Relaxed structures: Pb2SSe

In Pb2SSe, every Pb atom was replaced by Cd or Sn. Each began in the structure of Pb2SSe, and the atoms and the lattice relaxed within its symmetry.

Cd2SSe (P-6m2), relaxed in PBEsol (VASP):
{"group": "P-6m2", "cell": {"a": 3.902, "c": 6.487}, "sites": [["Cd", "2h", "1/3", "2/3", 0.258], ["S", "1f", "2/3", "1/3", 0.5], ["Se", "1a", 0, 0, 0]]}

Sn2SSe (P3m1), relaxed in PBEsol (VASP):
{"group": "P3m1", "cell": {"a": 3.955, "c": 7.772}, "sites": [["S", "1a", 0, 0, 0.8139], ["Se", "1b", "1/3", "2/3", 0.3077], ["Sn", "1c", "2/3", "1/3", 0.0028], ["Sn", "1c", "2/3", "1/3", 0.5173]]}

Sn2SSe (P3m1), relaxed in WC (SIESTA):
{"group": "P3m1", "cell": {"a": 4.028, "c": 7.613}, "sites": [["S", "1a", 0, 0, 0.8072], ["Se", "1b", "1/3", "2/3", 0.3041], ["Sn", "1c", "2/3", "1/3", 0.0065], ["Sn", "1c", "2/3", "1/3", 0.5237]]}

Sn2SSe (P3m1), held on the lattice of Pb2SSe, relaxed in PBEsol (VASP):
{"group": "P3m1", "cell": {"a": 4.141, "c": 7.391}, "sites": [["S", "1a", 0, 0, 0.8131], ["Se", "1b", "1/3", "2/3", 0.3084], ["Sn", "1c", "2/3", "1/3", 0.0011], ["Sn", "1c", "2/3", "1/3", 0.519]]}
